Relaxed structures: SnGeSeTe

In SnGeSeTe, every Sn atom was replaced by Cr, Mn, Pt or Pb. Each began in the structure of SnGeSeTe, and the atoms and the lattice relaxed within its symmetry.

SnGeSeTe (R3m), relaxed in PBE (CP2K):
{"group": "R3m", "cell": {"a": 4.263, "c": 21.834}, "sites": [["Ge", "3a", 0, 0, 0.4979], ["Se", "3a", 0, 0, 0.2522], ["Sn", "3a", 0, 0, 0.9877], ["Te", "3a", 0, 0, 0.7622]]}

CrGeSeTe (R3m), spin-polarized, unstable to distortion according to a learned potential, relaxed in PBE (CP2K):
{"group": "R3m", "cell": {"a": 4.033, "c": 19.75}, "sites": [["Cr", "3a", 0, 0, 0.0069], ["Ge", "3a", 0, 0, 0.4953], ["Se", "3a", 0, 0, 0.7428], ["Te", "3a", 0, 0, 0.255]]}

MnGeSeTe (R3m), spin-polarized, not the ground state, relaxed in PBE (CP2K):
{"group": "R3m", "cell": {"a": 4.084, "c": 20.059}, "sites": [["Ge", "3a", 0, 0, 0.5031], ["Mn", "3a", 0, 0, 0.9907], ["Se", "3a", 0, 0, 0.2576], ["Te", "3a", 0, 0, 0.7486]]}

PtGeSeTe (R3m), unstable to distortion according to a learned potential, relaxed in PBE (CP2K):
{"group": "R3m", "cell": {"a": 4.007, "c": 19.105}, "sites": [["Ge", "3a", 0, 0, 0.5063], ["Pt", "3a", 0, 0, 0.9959], ["Se", "3a", 0, 0, 0.2569], ["Te", "3a", 0, 0, 0.7409]]}

PbGeSeTe (R3m), relaxed in PBE (CP2K):
{"group": "R3m", "cell": {"a": 4.315, "c": 21.999}, "sites": [["Ge", "3a", 0, 0, 0.5005], ["Pb", "3a", 0, 0, 0.012], ["Se", "3a", 0, 0, 0.7517], ["Te", "3a", 0, 0, 0.2358]]}
